MgCr4O7 (C2/c)

The starting structure is that of CaGa4O7 (C2/c), with Ga replaced by Cr, and Ca replaced by Mg.

VASP relaxed the atoms and the lattice in PBE+U, with PBE PAW potentials (O, Mg, Cr_pv), a 520 eV cutoff, Gaussian smearing of 0.05 eV, U = 3.7 eV on Cr d and 3×3×5 k-points along the computed cell's own vectors. r2SCAN was run once at that geometry, with no U, from the same starting spins. Its potential for Cr has the 3p shell in the core. The spins are collinear and spin–orbit coupling is left out, so no moment has an orbital part. An atom's moment is the part within a sphere round it, so the atoms' moments needn't add up to the cell's. In a test, such moments on V to Ni lay typically 0.2 to 0.4 μB from measured ordered moments. In a test, a search of spin orders like the one below ended with antiparallel spins for three in four known antiferromagnets, and with parallel ones for seven in eight ferromagnets.

Computing times, on virtual CPUs of a shared server
Method | k-points | Work | Runs | Total CPU time
PBE+U (VASP) | 3×3×5 | 1 cell of 24 atoms, relaxed | 22 | 12 h
r2SCAN (VASP) | 3×3×5 | 1 cell of 24 atoms, fixed geometry | 1 | 59 min
A total includes any relaxation, mostly from another method's geometry, and further runs for band edges, spin states, other properties or references, whose cells and meshes can differ.

The atoms moved far, or the cell changed much in shape, as it relaxed. So its bonds may not be those of the starting structure. The PBE+U formation energy is against the pure elements, each relaxed by the same method but with no U on Cr. It includes the fitted corrections of Wang et al. (2021) that the Materials Project uses: −0.687 eV for each O and −1.999 eV for each Cr. In a test on known compounds, such values lay typically 0.05 eV per atom from measured enthalpies, and over 0.18 in one case of ten. It doesn't show whether the crystal is stable against other compounds.

The crystal is monoclinic, C2/c (No. 15), with a = 14.241 Å, b = 8.993 Å, c = 5.468 Å, β = 112.4°. These and the sites are of the conventional cell, and the computed one has 24 atoms.

Element | Site | Position | Spin moment in PBE+U (μB) | Spin moment in r2SCAN (μB)
O | 4e | 0, 0.0162, 3/4 | −0.04 | 0.00
O | 8f | 0.0980, 0.7467, 0.0297 | −0.07 | −0.04
O | 8f | 0.0985, 0.4555, 0.0493 | −0.06 | −0.04
O | 8f | 0.2995, 0.4388, 0.0225 | −0.05 | −0.01
Mg | 4e | 0, 0.3877, 1/4 | 0.00 | 0.01
Cr | 8f | 0.3409, 0.1117, 0.1916 | 3.01 | 2.96
Cr | 8f | 0.1085, 0.0478, 0.6035 | 2.96 | 2.90

Net spin moment of the 24-atom cell: PBE+U gives 24.00 μB, r2SCAN gives 24.00 μB
Formation energy: PBE+U gives −2.171 eV/atom
Volume: PBE+U gives 13.49 Å³ per atom

In PBE+U the state given has parallel spins, and a gap at the computed k-points. Its spins started with sizes of 4 μB on Cr. The crystal was first relaxed from a start with parallel spins, and two other patterns of signs were then tried at that geometry. The first state is the one given. The nearest other had antiparallel spins that cancel, and lay 45 meV per atom of Cr above it. An order that wasn't tried may lie lower. The relaxation kept the symmetry of the atoms and their starting spins. Any distortions of under 0.02 Å were then averaged out.